Relaxed structures: InGaS2

Hydrostatic pressure was applied to InGaS2. The atoms and the lattice relaxed at each pressure.

InGaS2 (P-6m2), at 0.5 GPa, relaxed in PBE+D3(BJ):
{"group": "P-6m2", "cell": {"a": 3.718, "c": 15.708}, "sites": [["Ga", "2g", 0, 0, 0.4221], ["In", "2i", "2/3", "1/3", 0.0885], ["S", "2g", 0, 0, 0.1697], ["S", "2i", "2/3", "1/3", 0.3571]]}

InGaS2 (P-6m2), at 1 GPa, relaxed in PBE+D3(BJ):
{"group": "P-6m2", "cell": {"a": 3.706, "c": 15.585}, "sites": [["Ga", "2g", 0, 0, 0.4216], ["In", "2i", "2/3", "1/3", 0.089], ["S", "2g", 0, 0, 0.171], ["S", "2i", "2/3", "1/3", 0.356]]}

InGaS2 (P-6m2), at 1.5 GPa, relaxed in PBE+D3(BJ):
{"group": "P-6m2", "cell": {"a": 3.695, "c": 15.483}, "sites": [["Ga", "2g", 0, 0, 0.4213], ["In", "2i", "2/3", "1/3", 0.0893], ["S", "2g", 0, 0, 0.1721], ["S", "2i", "2/3", "1/3", 0.3551]]}

InGaS2 (P-6m2), at 2 GPa, relaxed in PBE+D3(BJ):
{"group": "P-6m2", "cell": {"a": 3.684, "c": 15.395}, "sites": [["Ga", "2g", 0, 0, 0.421], ["In", "2i", "2/3", "1/3", 0.0896], ["S", "2g", 0, 0, 0.1731], ["S", "2i", "2/3", "1/3", 0.3543]]}
